Relaxed structures: KNiRhCl6

One point defect at a time was put into KNiRhCl6: Cl interstitial; Rh interstitial; Kr interstitial. The perfect cell has 27 atoms. Its lattice was held, and the atoms relaxed.

KNiRhCl6 (P312), spin-polarized, relaxed in r2SCAN (VASP):
{"group": "P312", "cell": {"a": 6.14, "c": 7.036}, "sites": [["Cl", "6l", 0.3649, 0.006, 0.3109], ["K", "1a", 0, 0, 0], ["Ni", "1d", "1/3", "2/3", 0.5], ["Rh", "1f", "2/3", "1/3", 0.5]]}

A neutral Cl interstitial in KNiRhCl6 (P312), 27-atom cell, spin-polarized, relaxed in r2SCAN (VASP):
{"group": "R32", "cell": {"a": 10.634, "c": 21.109}, "sites": [["Cl", "3b", 0, 0, 0.5], ["Cl", "18f", 0.0873, 0.2191, 0.7357], ["Cl", "18f", 0.095, 0.2135, 0.3891], ["Cl", "18f", 0.0977, 0.2178, 0.0617], ["K", "9e", 0, 0.6869, 0.5], ["Ni", "3a", 0, 0, 0], ["Ni", "6c", 0, 0, 0.3248], ["Rh", "9d", 0, 0.3331, 0]]}

A neutral Cl interstitial in KNiRhCl6 (P312), 27-atom cell, spin-polarized, relaxed in PBEsol (VASP):
{"group": "R32", "cell": {"a": 10.512, "c": 21.046}, "sites": [["Cl", "3b", 0, 0, 0.5], ["Cl", "18f", 0.0874, 0.2185, 0.7346], ["Cl", "18f", 0.0927, 0.2114, 0.3886], ["Cl", "18f", 0.0976, 0.2167, 0.0608], ["K", "9e", 0, 0.6914, 0.5], ["Ni", "3a", 0, 0, 0], ["Ni", "6c", 0, 0, 0.3251], ["Rh", "9d", 0, 0.333, 0]]}

A neutral Rh interstitial in KNiRhCl6 (P312), 27-atom cell, spin-polarized, relaxed in r2SCAN (VASP) (doubtful):
28
Lattice="-6.1398 0 -7.0362 3.0699 5.3172 -7.0362 3.0699 -5.3172 -7.0362" pbc="T T T"
Cl -1.762 -3.454 -16.109
Cl -1.841 3.382 -16.054
Cl 3.875 0.395 -15.787
K 0.062 -0.489 -14.252
K -2.989 5.265 -13.921
Cl -1.595 1.603 -12.539
Ni 0.471 2.186 -12.222
Cl 1.93 0.465 -11.943
Cl -1.113 -1.961 -11.842
Cl 1.9 -3.328 -11.657
Cl -0.887 -5.183 -11.62
Rh -3.119 1.694 -10.688
Ni -3.086 -1.789 -10.499
Rh 3.15 1.888 -10.422
Rh 0.146 3.769 -10.41
Rh -0.041 -3.408 -10.33
Ni 3.099 -1.886 -10.254
Cl -1.887 3.271 -9.455
Cl -2.087 0.058 -9.389
Cl 1.038 -1.731 -9.102
Cl 3.867 -0.118 -9.055
Cl 1.242 2.209 -9.103
Cl -1.965 -3.301 -9.018
K -0.023 0.383 -7.071
Cl -1.071 -1.501 -4.919
Cl 1.969 -0.082 -4.761
Cl 1.805 3.343 -4.833
Cl 1.983 -3.453 -4.748

A neutral Rh interstitial in KNiRhCl6 (P312), 27-atom cell, spin-polarized, relaxed in PBEsol (VASP):
28
Lattice="-6.0691 0 -7.0153 3.0345 5.256 -7.0153 3.0345 -5.256 -7.0153" pbc="T T T"
Cl -1.776 -3.305 -16.091
Cl -1.836 3.333 -16.055
K 0.037 -0.396 -14.213
Cl -1.541 1.634 -12.453
Ni 0.482 2.075 -12.03
Cl -1.128 -1.971 -11.844
Cl 1.936 0.332 -11.765
Cl 1.89 -3.299 -11.672
Cl -0.796 -5.178 -11.563
Rh -3.105 1.714 -10.671
Ni -3.051 -1.75 -10.497
Ni 3.016 -1.708 -10.428
Rh 3.076 1.831 -10.371
Rh -0.018 -3.363 -10.346
Rh 0.147 3.707 -10.277
Cl -2.106 0.064 -9.397
Cl -1.911 3.268 -9.431
Cl 1.035 -1.661 -9.176
Cl 3.83 0.022 -9.161
Cl -1.928 -3.234 -9.049
Cl 1.205 2.122 -8.979
Cl 0.829 -4.833 -8.75
K -0.143 0.179 -7.021
K -5.908 0.014 -6.896
Cl 1.801 3.345 -4.854
Cl 1.951 -0.075 -4.769
Cl 1.918 -3.43 -4.698
Cl -0.94 -1.701 -4.648

A neutral Kr interstitial in KNiRhCl6 (P312), 27-atom cell, spin-polarized, relaxed in r2SCAN (VASP):
28
Lattice="-6.1398 0 -7.0362 3.0699 5.3172 -7.0362 3.0699 -5.3172 -7.0362" pbc="T T T"
K -0.032 0.015 -20.966
Cl 1.875 0.014 -18.343
Cl -1.992 3.413 -16.249
Cl 3.804 0.025 -15.919
K 0 -0.053 -13.947
Cl -3.804 0.025 -11.974
Cl -1.064 -2.132 -11.852
Cl -1.104 2.027 -11.855
Cl 1.877 -3.572 -11.664
Cl 2.172 -0.015 -11.723
Cl 1.992 3.413 -11.644
Ni -3.042 -1.785 -10.563
Rh -3.017 1.738 -10.565
Ni 3.07 -1.848 -10.429
Rh 3.07 1.749 -10.429
Rh -0.053 -3.579 -10.293
Ni -0.028 3.533 -10.295
Cl -1.875 0.014 -9.551
Cl -4.947 1.746 -9.193
Cl 1.144 -1.961 -9.058
Cl 3.967 -0.015 -9.134
Cl -1.966 -3.29 -9.002
Cl 1.18 1.895 -9.049
Cl -2.006 3.186 -9.005
Kr -3.07 -0.948 -6.911
K 0.032 0.015 -6.928
Cl 1.89 -3.423 -4.772
Cl 1.926 3.356 -4.764

A neutral Kr interstitial in KNiRhCl6 (P312), 27-atom cell, spin-polarized, relaxed in PBEsol (VASP):
28
Lattice="-6.0691 0 -7.0153 3.0345 5.256 -7.0153 3.0345 -5.256 -7.0153" pbc="T T T"
K -0.028 0.026 -20.916
Cl 1.937 0.016 -18.386
Cl -1.883 -3.48 -16.18
Cl -1.973 3.39 -16.227
Cl 3.776 0.029 -15.936
K 0 -0.04 -13.905
Cl -3.776 0.029 -11.875
Cl -1.055 -2.048 -11.78
Cl 2.156 -0.011 -11.674
Cl -1.076 1.945 -11.727
Cl 1.883 -3.48 -11.63
Cl 1.973 3.39 -11.584
Ni -3.016 -1.756 -10.514
Rh -2.997 1.731 -10.493
Ni 3.035 -1.802 -10.398
Rh 3.035 1.736 -10.398
Rh -0.037 -3.525 -10.302
Ni -0.018 3.5 -10.281
Cl -1.937 0.016 -9.425
Cl -1.959 -3.311 -9.068
Cl 1.116 -1.921 -9.062
Cl 3.913 -0.011 -9.122
Cl 1.159 1.885 -9.039
Cl -1.979 3.208 -9.016
Kr -3.035 -1.256 -6.89
K 0.028 0.026 -6.895
Cl 1.875 -3.371 -4.741
Cl 1.919 3.335 -4.718
